Computed properties of Co2Cu2In2BiSb (P1)

Co2Cu2In2BiSb was derived from CoCuInBi (Pmn21; itself made from NiSi by substitution) by replacing 50% of the Bi by Sb in an ordered pattern, then rearranging the Sb and Bi atoms into a pattern of space group P1.

Method
Our DFT code relaxed the cell in r2SCAN, with our DFT code's soft PAW datasets, plane waves to 500 eV, Gaussian smearing of 0.1 eV. That geometry also served for the hybrid HSE06 (our DFT code).

Computing times, on virtual CPUs of a shared AMD EPYC server
Method | k-points | One run
r2SCAN (our DFT code) | 5×5×4 | 3.2 min on 6 CPUs
r2SCAN (VASP) | 5×5×4 | not given
r2SCAN+rVV10 (our DFT code) | 5×5×4 | 3.4 min on 4 CPUs
HSE06 (our DFT code) | 5×5×4 | 4.5 min on 16 CPUs
One run is the wall time to compute the 24-atom cell from scratch, at fixed geometry with those k-points, plus any analysis of its bands, orbitals and charges, which differs between methods.

The properties listed below are for a state with no moment on Co. HSE06 tends to make a metal's bands too wide and its moments too large, so a GGA is often nearer to measurement. The density of states is a broadened average over interpolated bands, and can be 20% or more from the value at the Fermi level itself. The k-mesh alone can make changes of about 3% in the density of states, so its trend here is hardly resolved.

Structure
The crystal is triclinic (P1). Its primitive cell in fractional coordinates:
a, b, c = 6.576, 6.63, 9.477 Å; α, β, γ = 90.09°, 93.4°, 90.18°
Co 0.4122 0.1962 0.9561
Co 0.7229 0.2116 0.6192
Co 0.0879 0.2038 0.2864
Co 0.5628 0.7798 0.289
Co 0.8969 0.766 0.9476
Co 0.2575 0.7848 0.6221
Cu 0.4238 0.2926 0.2122
Cu 0.7476 0.314 0.8736
Cu 0.0836 0.2916 0.5413
Cu 0.2567 0.7064 0.8814
Cu 0.5886 0.6797 0.5447
Cu 0.9196 0.6892 0.2062
In 0.5824 0.5669 0.0474
In 0.9293 0.5684 0.7069
In 0.2533 0.5648 0.378
In 0.0938 0.4199 0.0424
In 0.4127 0.4219 0.7146
In 0.7579 0.4173 0.3752
Sb 0.2535 0.9145 0.129
Sb 0.584 0.9199 0.7895
Sb 0.4169 0.0679 0.4588
Bi 0.9163 0.9141 0.4588
Bi 0.7536 0.0673 0.1221
Bi 0.0788 0.0727 0.7938

Stability
In r2SCAN another ordering, of space group P1, lies 2 meV/atom lower.

Properties
Formation energy (eV/atom): r2SCAN gives 0.197
Volume per atom (Å³): r2SCAN gives 17.19
Density of states within 0.4 eV of E_F (states/eV per atom): r2SCAN gives 0.54, HSE06 gives 0.36

It has no band gap in r2SCAN, and the states at the Fermi level are mainly Co d. It has none in HSE06 either. The machine-learned potential SevenNet-l3i5 disagrees on the formation energy, giving 0.063 eV/atom.